Relaxed structures: CdAl4

One point defect at a time was put into CdAl4: Al vacancy (next to 9 Al and 3 Cd); Cd vacancy. The perfect cell has 35 atoms. Its lattice was held, and the atoms relaxed.

A neutral Al vacancy (next to 9 Al and 3 Cd) in CdAl4 (R-3m), 35-atom cell, relaxed in PBEsol (VASP):
{"group": "R3", "cell": {"a": 7.617, "c": 36.319}, "sites": [["Al", "3a", 0, 0, 0.0543], ["Al", "3a", 0, 0, 0.2636], ["Al", "3a", 0, 0, 0.6599], ["Al", "9b", 0.0447, 0.8065, 0.9297], ["Al", "9b", 0.0482, 0.8081, 0.3265], ["Al", "9b", 0.049, 0.8096, 0.7216], ["Al", "9b", 0.0503, 0.8116, 0.1186], ["Al", "9b", 0.1396, 0.4283, 0.6599], ["Al", "9b", 0.1439, 0.4285, 0.4518], ["Al", "9b", 0.1453, 0.4313, 0.262], ["Al", "9b", 0.1464, 0.4343, 0.0562], ["Cd", "3a", 0, 0, 0.8603], ["Cd", "9b", 0.0464, 0.8106, 0.5171], ["Cd", "9b", 0.1416, 0.4277, 0.8599]]}

A neutral Cd vacancy in CdAl4 (R-3m), 35-atom cell, relaxed in PBEsol (VASP):
{"group": "R-3", "cell": {"a": 7.617, "c": 36.319}, "sites": [["Al", "6c", 0, 0, 0.1976], ["Al", "6c", 0, 0, 0.4047], ["Al", "18f", 0.0458, 0.8108, 0.0701], ["Al", "18f", 0.0461, 0.8089, 0.4688], ["Al", "18f", 0.047, 0.8093, 0.262], ["Al", "18f", 0.048, 0.8091, 0.8645], ["Cd", "18f", 0.0592, 0.8102, 0.6666]]}
